Relaxed structures: InGaAlP3

One point defect at a time was put into InGaAlP3: Al-on-P antisite (next to 2 Al, 1 Ga and 1 In); Ga vacancy. The perfect cell has 36 atoms. Its lattice was held, and the atoms relaxed.

A neutral Al-on-P antisite (next to 2 Al, 1 Ga and 1 In) in InGaAlP3 (Cm), 36-atom cell, spin-polarized, relaxed in PBE (VASP):
36
Lattice="-4.2118 -5.9866 -5.1147 -4.2118 5.9866 -5.1147 4.823 0 -10.2373" pbc="T T T"
Al -2.582 0 -18.324
Ga -5.964 0 -15.314
P -1.708 -2.009 -15.036
P -1.708 2.009 -15.036
In -2.39 -4.01 -13.62
In -2.419 0 -13.643
In -2.39 4.01 -13.62
P 1.704 -1.959 -13.216
P -4.938 0 -13.178
P 1.704 1.959 -13.216
Al 1.14 0 -11.985
Al 1.176 -3.824 -11.859
Al 1.176 3.824 -11.859
P -1.133 -3.986 -11.38
P -1.159 0 -11.412
P -1.133 3.986 -11.38
Ga 4.755 0 -10.308
Ga -1.786 -1.986 -10.209
Ga -1.786 1.986 -10.209
P -4.139 -1.971 -9.968
P 2.405 0 -10
P -4.139 1.971 -9.968
In -4.798 -3.974 -8.558
In -4.798 3.974 -8.558
In -4.789 0 -8.473
P -0.718 -1.998 -8.07
P -0.718 1.998 -8.07
Al -1.227 -3.994 -6.836
Al -1.187 0 -6.83
Al -1.227 3.994 -6.836
P -3.552 -3.984 -6.322
P -3.484 0 -6.263
P -3.552 3.984 -6.322
Ga -4.17 -2.001 -5.122
Ga -4.17 2.001 -5.122
P 0.099 0 -4.842

A neutral Ga vacancy in InGaAlP3 (Cm), 36-atom cell, spin-polarized, relaxed in PBE (VASP):
35
Lattice="-4.2118 -5.9866 -5.1147 -4.2118 5.9866 -5.1147 4.823 0 -10.2373" pbc="T T T"
P -2.552 0 -18.33
Ga -6.003 0 -15.334
P -1.739 -1.982 -15.087
P -1.739 1.982 -15.087
In -2.414 0 -13.629
P 1.676 -1.984 -13.188
P -4.954 0 -13.177
P 1.676 1.984 -13.188
Al 1.17 -3.996 -11.984
Al 1.17 3.996 -11.984
Al 1.231 0 -11.909
P -1.148 -3.99 -11.416
P -1.121 0 -11.394
P -1.148 3.99 -11.416
Ga -1.779 -1.996 -10.216
Ga -1.779 1.996 -10.216
P 2.667 0 -10.01
P -4.149 -1.998 -9.949
P -4.149 1.998 -9.949
In 1.843 -1.94 -8.581
In 1.843 1.94 -8.581
In -4.805 -3.99 -8.46
In -4.859 0 -8.532
In -4.805 3.99 -8.46
P -0.715 -1.993 -8.075
P -0.715 1.993 -8.075
Al -1.257 -3.99 -6.819
Al -1.22 0 -6.833
Al -1.257 3.99 -6.819
P -3.549 0 -6.302
P -3.562 -3.996 -6.232
P -3.562 3.996 -6.232
Ga -4.186 -2.005 -5.113
Ga -4.186 2.005 -5.113
P 0.05 0 -4.817
